Relaxed structures: Sr2NH

In Sr2NH, a fraction x of the Sr atoms was replaced by Ca. Every composition used one cell of 16 atoms with 8 of these sites, and the atoms and the lattice relaxed.

Sr2NH (Fd-3m), relaxed in r2SCAN (VASP):
{"group": "Fd-3m", "origin": 2, "cell": {"a": 10.812}, "sites": [["H", "16d", 0, 0, 0.5], ["N", "16c", 0, 0, 0], ["Sr", "32e", 0.0108, 0.0108, 0.2392]]}

Sr2NH (Fd-3m), relaxed in PBEsol (Quantum ESPRESSO):
{"group": "Fd-3m", "origin": 2, "cell": {"a": 10.686}, "sites": [["H", "16d", 0, 0, 0.5], ["N", "16c", 0, 0, 0], ["Sr", "32e", 0.0104, 0.0104, 0.2396]]}

Sr2NH (Fd-3m), relaxed in LDA (VASP):
{"group": "Fd-3m", "origin": 2, "cell": {"a": 10.573}, "sites": [["H", "16d", 0, 0, 0.5], ["N", "16c", 0, 0, 0], ["Sr", "32e", 0.0098, 0.0098, 0.2402]]}

Sr2NH (Fd-3m), relaxed in vdW-DF3-opt2 (Quantum ESPRESSO):
{"group": "Fd-3m", "origin": 2, "cell": {"a": 10.722}, "sites": [["H", "16d", 0, 0, 0.5], ["N", "16c", 0, 0, 0], ["Sr", "32e", 0.0102, 0.0102, 0.2398]]}

Sr2NH (Fd-3m), relaxed in MS2 (VASP):
{"group": "Fd-3m", "origin": 2, "cell": {"a": 10.797}, "sites": [["H", "16d", 0, 0, 0.5], ["N", "16c", 0, 0, 0], ["Sr", "32e", 0.0107, 0.0107, 0.2393]]}

Sr3CaN2H2 (R-3m), relaxed in PBEsol (Quantum ESPRESSO):
{"group": "R-3m", "cell": {"a": 7.408, "c": 18.427}, "sites": [["Ca", "6c", 0, 0, 0.2291], ["H", "3b", 0, 0, 0.5], ["H", "9e", 0, 0.5, 0], ["N", "3a", 0, 0, 0], ["N", "9d", 0, 0.5, 0.5], ["Sr", "18h", 0.0213, 0.5106, 0.7516]]}

Sr3CaN2H2 (R-3m), relaxed in HSE06 (VASP):
{"group": "R-3m", "cell": {"a": 7.487, "c": 18.634}, "sites": [["Ca", "6c", 0, 0, 0.2282], ["H", "3b", 0, 0, 0.5], ["H", "9e", 0, 0.5, 0], ["N", "3a", 0, 0, 0], ["N", "9d", 0, 0.5, 0.5], ["Sr", "18h", 0.0234, 0.5117, 0.7518]]}

SrCaNH (Imma), relaxed in PBEsol (Quantum ESPRESSO):
{"group": "Imma", "cell": {"a": 7.263, "b": 7.399, "c": 10.352}, "sites": [["Ca", "8h", 0, 0.0341, 0.2689], ["H", "4a", 0, 0, 0], ["H", "4d", 0.25, 0.25, 0.75], ["N", "4b", 0, 0, 0.5], ["N", "4c", 0.25, 0.25, 0.25], ["Sr", "8i", 0.2383, 0.25, 0.4966]]}

SrCaNH (Imma), relaxed in LDA (VASP):
{"group": "Imma", "cell": {"a": 7.183, "b": 7.318, "c": 10.237}, "sites": [["Ca", "8h", 0, 0.0333, 0.2684], ["H", "4a", 0, 0, 0], ["H", "4d", 0.25, 0.25, 0.75], ["N", "4b", 0, 0, 0.5], ["N", "4c", 0.25, 0.25, 0.25], ["Sr", "8i", 0.2396, 0.25, 0.4972]]}

SrCaNH (Imma), relaxed in vdW-DF3-opt2 (Quantum ESPRESSO):
{"group": "Imma", "cell": {"a": 7.283, "b": 7.421, "c": 10.378}, "sites": [["Ca", "8h", 0, 0.034, 0.2688], ["H", "4a", 0, 0, 0], ["H", "4d", 0.25, 0.25, 0.75], ["N", "4b", 0, 0, 0.5], ["N", "4c", 0.25, 0.25, 0.25], ["Sr", "8i", 0.2388, 0.25, 0.497]]}

SrCaNH (Imma), relaxed in MS2 (VASP):
{"group": "Imma", "cell": {"a": 7.308, "b": 7.465, "c": 10.436}, "sites": [["Ca", "8h", 0, 0.0357, 0.2704], ["H", "4a", 0, 0, 0], ["H", "4d", 0.25, 0.25, 0.75], ["N", "4b", 0, 0, 0.5], ["N", "4c", 0.25, 0.25, 0.25], ["Sr", "8i", 0.2387, 0.25, 0.497]]}

SrCaNH (Imma), relaxed in HSE06 (VASP):
{"group": "Imma", "cell": {"a": 7.341, "b": 7.483, "c": 10.458}, "sites": [["Ca", "8h", 0, 0.0358, 0.2697], ["H", "4a", 0, 0, 0], ["H", "4d", 0.25, 0.25, 0.75], ["N", "4b", 0, 0, 0.5], ["N", "4c", 0.25, 0.25, 0.25], ["Sr", "8i", 0.2367, 0.25, 0.496]]}

SrCa7N4H4 (R3m), relaxed in PBEsol (Quantum ESPRESSO):
{"group": "R3m", "cell": {"a": 7.136, "c": 17.371}, "sites": [["Ca", "3a", 0, 0, 0.6152], ["Ca", "9b", 0.0338, 0.5169, 0.1303], ["Ca", "9b", 0.1841, 0.3682, 0.9539], ["H", "3a", 0, 0, 0.8789], ["H", "9b", 0.0141, 0.507, 0.3734], ["N", "3a", 0, 0, 0.376], ["N", "9b", 0.1682, 0.3364, 0.2095], ["Sr", "3a", 0, 0, 0.1286]]}

SrCa7N4H4 (R3m), relaxed in HSE06 (VASP):
{"group": "R3m", "cell": {"a": 7.208, "c": 17.535}, "sites": [["Ca", "3a", 0, 0, 0.6145], ["Ca", "9b", 0.036, 0.518, 0.1305], ["Ca", "9b", 0.1851, 0.3703, 0.9535], ["H", "3a", 0, 0, 0.8792], ["H", "9b", 0.0135, 0.5067, 0.3738], ["N", "3a", 0, 0, 0.3757], ["N", "9b", 0.1682, 0.3364, 0.2094], ["Sr", "3a", 0, 0, 0.1292]]}

Ca2NH (Fd-3m), relaxed in r2SCAN (VASP):
{"group": "Fd-3m", "origin": 2, "cell": {"a": 10.084}, "sites": [["Ca", "32e", 0.0119, 0.0119, 0.2381], ["H", "16d", 0, 0, 0.5], ["N", "16c", 0, 0, 0]]}

Ca2NH (Fd-3m), relaxed in PBEsol (Quantum ESPRESSO):
{"group": "Fd-3m", "origin": 2, "cell": {"a": 9.978}, "sites": [["Ca", "32e", 0.0116, 0.0116, 0.2384], ["H", "16d", 0, 0, 0.5], ["N", "16c", 0, 0, 0]]}

Ca2NH (Fd-3m), relaxed in vdW-DF3-opt2 (Quantum ESPRESSO):
{"group": "Fd-3m", "origin": 2, "cell": {"a": 9.995}, "sites": [["Ca", "32e", 0.0113, 0.0113, 0.2387], ["H", "16d", 0, 0, 0.5], ["N", "16c", 0, 0, 0]]}

Ca2NH (Fd-3m), relaxed in MS2 (VASP):
{"group": "Fd-3m", "origin": 2, "cell": {"a": 10.047}, "sites": [["Ca", "32e", 0.0122, 0.0122, 0.2378], ["H", "16d", 0, 0, 0.5], ["N", "16c", 0, 0, 0]]}

Ca2NH (Fd-3m), relaxed in HSE06 (VASP):
{"group": "Fd-3m", "origin": 2, "cell": {"a": 10.09}, "sites": [["Ca", "32e", 0.0124, 0.0124, 0.2376], ["H", "16d", 0, 0, 0.5], ["N", "16c", 0, 0, 0]]}
